Relaxed structures: Sn6SiGe7

The amount of Pb in Sn6SiGe7 was varied, by putting it in place of one Sn atom (site 3 of 6) in cells of 42 and 14 atoms. In each cell the atoms and the lattice relaxed.

Sn6SiGe7 (R3m), relaxed in PBEsol:
{"group": "R3m", "cell": {"a": 4.259, "c": 73.74}, "sites": [["Ge", "3a", 0, 0, 0.2907], ["Ge", "3a", 0, 0, 0.324], ["Ge", "3a", 0, 0, 0.4244], ["Ge", "3a", 0, 0, 0.4579], ["Ge", "3a", 0, 0, 0.7143], ["Ge", "3a", 0, 0, 0.7479], ["Ge", "3a", 0, 0, 0.894], ["Si", "3a", 0, 0, 0.0384], ["Sn", "3a", 0, 0, 0.0031], ["Sn", "3a", 0, 0, 0.137], ["Sn", "3a", 0, 0, 0.1751], ["Sn", "3a", 0, 0, 0.5732], ["Sn", "3a", 0, 0, 0.6116], ["Sn", "3a", 0, 0, 0.8583]]}

Sn6SiGe7 (R3m), relaxed in r2SCAN+rVV10:
{"group": "R3m", "cell": {"a": 4.257, "c": 73.367}, "sites": [["Ge", "3a", 0, 0, 0.1062], ["Ge", "3a", 0, 0, 0.2519], ["Ge", "3a", 0, 0, 0.2856], ["Ge", "3a", 0, 0, 0.5419], ["Ge", "3a", 0, 0, 0.5754], ["Ge", "3a", 0, 0, 0.6761], ["Ge", "3a", 0, 0, 0.7094], ["Si", "3a", 0, 0, 0.9616], ["Sn", "3a", 0, 0, 0.1419], ["Sn", "3a", 0, 0, 0.3885], ["Sn", "3a", 0, 0, 0.427], ["Sn", "3a", 0, 0, 0.8246], ["Sn", "3a", 0, 0, 0.8629], ["Sn", "3a", 0, 0, 0.9971]]}

Sn6SiGe7 (R3m), relaxed in PBE0+SOC:
{"group": "R3m", "cell": {"a": 4.273, "c": 73.409}, "sites": [["Ge", "3a", 0, 0, 0.2905], ["Ge", "3a", 0, 0, 0.324], ["Ge", "3a", 0, 0, 0.4245], ["Ge", "3a", 0, 0, 0.4582], ["Ge", "3a", 0, 0, 0.7143], ["Ge", "3a", 0, 0, 0.7481], ["Ge", "3a", 0, 0, 0.894], ["Si", "3a", 0, 0, 0.0384], ["Sn", "3a", 0, 0, 0.0029], ["Sn", "3a", 0, 0, 0.137], ["Sn", "3a", 0, 0, 0.1754], ["Sn", "3a", 0, 0, 0.573], ["Sn", "3a", 0, 0, 0.6116], ["Sn", "3a", 0, 0, 0.8581]]}

Sn6SiGe7 (R3m), relaxed in HSE06:
{"group": "R3m", "cell": {"a": 4.277, "c": 73.552}, "sites": [["Ge", "3a", 0, 0, 0.2905], ["Ge", "3a", 0, 0, 0.324], ["Ge", "3a", 0, 0, 0.4245], ["Ge", "3a", 0, 0, 0.4582], ["Ge", "3a", 0, 0, 0.7143], ["Ge", "3a", 0, 0, 0.7481], ["Ge", "3a", 0, 0, 0.8939], ["Si", "3a", 0, 0, 0.0384], ["Sn", "3a", 0, 0, 0.0029], ["Sn", "3a", 0, 0, 0.1371], ["Sn", "3a", 0, 0, 0.1754], ["Sn", "3a", 0, 0, 0.573], ["Sn", "3a", 0, 0, 0.6116], ["Sn", "3a", 0, 0, 0.8581]]}

Pb substituting for Sn (site 3 of 6) in Sn6SiGe7 (R3m), 5.56% Pb, relaxed in r2SCAN:
42
Lattice="6.4242 3.7086 -0.0005 -0.0003 7.4178 0.0005 -2.1442 1.238 24.6002" pbc="T T T"
Sn 2.138 3.71 0.226
Sn 0 7.414 0.227
Sn 4.286 7.42 0.226
Si 2.139 3.71 2.835
Si -0.001 7.416 2.836
Si 4.284 7.419 2.835
Ge -0.001 4.945 3.534
Ge 4.282 4.946 3.53
Ge 2.14 8.654 3.53
Ge -0.001 4.946 6.007
Ge 4.281 4.946 6.004
Ge 2.139 8.655 6.004
Ge -0.001 2.473 6.742
Ge 2.14 6.182 6.742
Ge 4.281 9.891 6.737
Ge -0.002 2.473 9.206
Ge 2.14 6.183 9.206
Ge 4.281 9.891 9.199
Sn 2.143 3.708 10.11
Sn -0.004 7.417 10.112
Sn 4.281 7.421 10.112
Sn 2.143 3.708 12.934
Sn -0.006 7.416 12.935
Sn 4.281 7.424 12.935
Sn 0.004 4.943 14.108
Sn 4.281 4.952 14.106
Sn 2.134 8.652 14.107
Ge 0.038 4.923 16.739
Ge 4.282 4.99 16.737
Ge 2.101 8.632 16.737
Sn -0.001 2.472 17.679
Sn 2.141 6.182 17.679
Pb 4.282 9.891 17.701
Sn -0.003 2.474 20.531
Sn 2.139 6.183 20.531
Sn 4.28 9.892 20.595
Ge 2.129 3.716 21.461
Ge 0.007 7.424 21.462
Ge 4.28 7.408 21.462
Ge 2.134 3.713 23.918
Ge 0.002 7.422 23.919
Ge 4.28 7.413 23.918

Pb substituting for Sn (site 3 of 6) in Sn6SiGe7 (R3m), 5.56% Pb, relaxed in PBEsol:
42
Lattice="6.4025 3.6931 -0.0006 -0.003 7.3913 0.0006 -2.1389 1.2349 24.6022" pbc="T T T"
Sn 2.13 3.697 0.237
Sn -0.003 7.387 0.238
Sn 4.27 7.392 0.237
Si 2.131 3.696 2.839
Si -0.004 7.39 2.84
Si 4.267 7.391 2.839
Ge -0.002 4.928 3.524
Ge 4.266 4.927 3.519
Ge 2.13 8.623 3.52
Ge -0.003 4.928 5.999
Ge 4.266 4.928 5.996
Ge 2.129 8.623 5.997
Ge -0.002 2.464 6.727
Ge 2.131 6.159 6.727
Ge 4.264 9.854 6.721
Ge -0.004 2.465 9.193
Ge 2.13 6.16 9.193
Ge 4.262 9.855 9.184
Sn 2.133 3.695 10.1
Sn -0.008 7.391 10.1
Sn 4.264 7.394 10.1
Sn 2.138 3.692 12.915
Sn -0.012 7.388 12.916
Sn 4.265 7.399 12.915
Sn 0.007 4.922 14.125
Sn 4.267 4.936 14.124
Sn 2.122 8.617 14.125
Ge 0.036 4.905 16.75
Ge 4.266 4.972 16.749
Ge 2.09 8.601 16.749
Sn -0.002 2.464 17.7
Sn 2.132 6.159 17.7
Pb 4.265 9.853 17.718
Sn -0.005 2.466 20.538
Sn 2.128 6.161 20.538
Sn 4.261 9.856 20.601
Ge 2.12 3.702 21.471
Ge 0.003 7.399 21.472
Ge 4.263 7.38 21.472
Ge 2.124 3.7 23.928
Ge -0.002 7.397 23.929
Ge 4.262 7.386 23.928

Pb substituting for Sn (site 3 of 6) in Sn6SiGe7 (R3m), 5.56% Pb, relaxed in r2SCAN+rVV10:
42
Lattice="6.3955 3.6924 -0.0004 -0.0001 7.3849 0.0004 -2.134 1.2321 24.4975" pbc="T T T"
Sn 2.129 3.694 0.226
Sn 0 7.38 0.226
Sn 4.268 7.387 0.226
Si 2.13 3.693 2.826
Si -0.001 7.383 2.826
Si 4.265 7.386 2.826
Ge 0 4.923 3.519
Ge 4.263 4.924 3.515
Ge 2.131 8.616 3.515
Ge -0.001 4.924 5.984
Ge 4.262 4.925 5.981
Ge 2.13 8.616 5.981
Ge -0.001 2.462 6.712
Ge 2.131 6.155 6.712
Ge 4.262 9.847 6.707
Ge -0.001 2.462 9.168
Ge 2.131 6.155 9.168
Ge 4.263 9.847 9.16
Sn 2.133 3.692 10.069
Sn -0.004 7.384 10.071
Sn 4.263 7.388 10.071
Sn 2.132 3.692 12.878
Sn -0.005 7.384 12.879
Sn 4.262 7.39 12.879
Sn 4.261 4.929 14.048
Sn 2.125 8.614 14.048
Sn 0.003 4.922 14.051
Ge 0.038 4.901 16.669
Ge 4.263 4.967 16.667
Ge 2.094 8.594 16.667
Sn 0 2.461 17.606
Sn 2.132 6.155 17.606
Pb 4.263 9.847 17.629
Sn -0.002 2.462 20.442
Sn 2.13 6.155 20.442
Sn 4.262 9.848 20.507
Ge 2.12 3.699 21.37
Ge 0.008 7.391 21.371
Ge 4.262 7.375 21.371
Ge 2.125 3.696 23.817
Ge 0.004 7.389 23.818
Ge 4.262 7.38 23.817

Pb substituting for Sn (site 3 of 6) in Sn6SiGe7 (R3m), 5.56% Pb, relaxed in PBE0+SOC:
42
Lattice="6.4205 3.7071 0.0001 0.0002 7.4139 -0.0001 -2.1394 1.2352 24.4948" pbc="T T T"
Sn 2.137 3.709 0.22
Sn 0 7.411 0.22
Sn 4.283 7.416 0.22
Si 2.139 3.708 2.829
Si 0 7.413 2.829
Si 4.281 7.415 2.829
Ge 0 4.943 3.507
Ge 4.28 4.943 3.504
Ge 2.14 8.65 3.504
Ge 0.001 4.942 5.989
Ge 4.28 4.943 5.988
Ge 2.14 8.65 5.987
Ge 0 2.471 6.702
Ge 2.141 6.179 6.702
Ge 4.281 9.885 6.699
Ge 0.001 2.471 9.179
Ge 2.141 6.178 9.179
Ge 4.282 9.885 9.175
Sn 2.142 3.706 10.068
Sn 0 7.413 10.07
Sn 4.281 7.415 10.07
Sn 2.141 3.707 12.886
Sn -0.001 7.412 12.887
Sn 4.281 7.416 12.888
Sn 0.003 4.941 14.045
Sn 4.28 4.945 14.043
Sn 2.138 8.649 14.042
Ge 0.033 4.923 16.675
Ge 4.281 4.979 16.672
Ge 2.11 8.631 16.672
Sn 0.001 2.47 17.6
Sn 2.142 6.178 17.6
Pb 4.281 9.885 17.621
Sn 0 2.471 20.444
Sn 2.141 6.178 20.444
Sn 4.281 9.885 20.501
Ge 2.132 3.712 21.356
Ge 0.009 7.419 21.356
Ge 4.281 7.404 21.356
Ge 2.137 3.709 23.82
Ge 0.005 7.416 23.82
Ge 4.281 7.409 23.82

Pb substituting for Sn (site 3 of 6) in Sn6SiGe7 (R3m), 5.56% Pb, relaxed in HSE06:
42
Lattice="6.4218 3.7085 0.0003 0.0007 7.4157 -0.0003 -2.1387 1.2348 24.5928" pbc="T T T"
Sn 2.138 3.71 0.227
Sn 0.001 7.412 0.227
Sn 4.285 7.418 0.227
Si 2.14 3.709 2.835
Si 0.001 7.414 2.835
Si 4.283 7.417 2.835
Ge 0.001 4.944 3.524
Ge 4.282 4.945 3.521
Ge 2.141 8.652 3.52
Ge 0.001 4.943 6.005
Ge 4.282 4.945 6.004
Ge 2.141 8.651 6.003
Ge 0 2.472 6.731
Ge 2.141 6.18 6.731
Ge 4.282 9.888 6.727
Ge 0.001 2.471 9.204
Ge 2.142 6.18 9.204
Ge 4.282 9.888 9.197
Sn 2.143 3.707 10.107
Sn -0.001 7.414 10.107
Sn 4.282 7.418 10.107
Sn 2.145 3.706 12.926
Sn -0.003 7.413 12.926
Sn 4.283 7.421 12.926
Sn 0.006 4.94 14.11
Sn 4.282 4.95 14.109
Sn 2.136 8.649 14.109
Ge 0.037 4.923 16.738
Ge 4.283 4.984 16.738
Ge 2.108 8.631 16.737
Sn 0.001 2.471 17.681
Sn 2.143 6.179 17.681
Pb 4.283 9.887 17.703
Sn 0.002 2.471 20.527
Sn 2.143 6.179 20.527
Sn 4.284 9.887 20.589
Ge 2.133 3.713 21.452
Ge 0.012 7.42 21.452
Ge 4.283 7.404 21.453
Ge 2.138 3.71 23.915
Ge 0.007 7.417 23.915
Ge 4.284 7.409 23.915

Pb substituting for Sn (site 3 of 6) in Sn6SiGe7 (R3m), 16.7% Pb, relaxed in r2SCAN:
14
Lattice="-2.146 3.717 0 2.146 3.717 0 -2.146 -1.239 -24.7335" pbc="T T T"
Sn 0 2.478 -24.478
Si 0 2.478 -21.866
Ge -2.146 3.717 -21.177
Ge -2.146 3.717 -18.7
Ge -2.146 1.239 -17.971
Ge -2.146 1.239 -15.503
Sn 0 2.478 -14.6
Sn 0 2.478 -11.771
Sn -2.146 3.717 -10.584
Ge -2.146 3.717 -7.96
Pb 0 4.956 -6.932
Sn 0 4.956 -4.016
Ge 0 2.478 -3.111
Ge 0 2.478 -0.649

Pb substituting for Sn (site 3 of 6) in Sn6SiGe7 (R3m), 16.7% Pb, relaxed in PBEsol:
14
Lattice="-2.1374 3.7022 0 2.1374 3.7022 0 -2.1374 -1.2341 -24.7501" pbc="T T T"
Sn 0 2.468 -24.484
Si 0 2.468 -21.878
Ge -2.137 3.702 -21.2
Ge -2.137 3.702 -18.721
Ge -2.137 1.234 -17.998
Ge -2.137 1.234 -15.529
Sn 0 2.468 -14.621
Sn 0 2.468 -11.8
Sn -2.137 3.702 -10.578
Ge -2.137 3.702 -7.962
Pb 0 4.936 -6.915
Sn 0 4.936 -4.011
Ge 0 2.468 -3.102
Ge 0 2.468 -0.641

Pb substituting for Sn (site 3 of 6) in Sn6SiGe7 (R3m), 16.7% Pb, relaxed in r2SCAN+rVV10:
14
Lattice="-2.1362 3.7 0 2.1362 3.7 0 -2.1362 -1.2333 -24.6281" pbc="T T T"
Sn 0 2.467 -24.374
Si 0 2.467 -21.77
Ge -2.136 3.7 -21.088
Ge -2.136 3.7 -18.618
Ge -2.136 1.233 -17.896
Ge -2.136 1.233 -15.437
Sn 0 2.467 -14.537
Sn 0 2.467 -11.722
Sn -2.136 3.7 -10.536
Ge -2.136 3.7 -7.924
Pb 0 4.933 -6.9
Sn 0 4.933 -4.002
Ge 0 2.467 -3.1
Ge 0 2.467 -0.648

Pb substituting for Sn (site 3 of 6) in Sn6SiGe7 (R3m), 16.7% Pb, relaxed in HSE06:
14
Lattice="-2.1483 3.721 0 2.1483 3.721 0 -2.1483 -1.2403 -24.6174" pbc="T T T"
Sn 0 2.481 -24.375
Si 0 2.481 -21.764
Ge -2.148 3.721 -21.079
Ge -2.148 3.721 -18.597
Ge -2.148 1.24 -17.881
Ge -2.148 1.24 -15.406
Sn 0 2.481 -14.52
Sn 0 2.481 -11.695
Sn -2.148 3.721 -10.546
Ge -2.148 3.721 -7.916
Pb 0 4.961 -6.916
Sn 0 4.961 -4.012
Ge 0 2.481 -3.119
Ge 0 2.481 -0.65
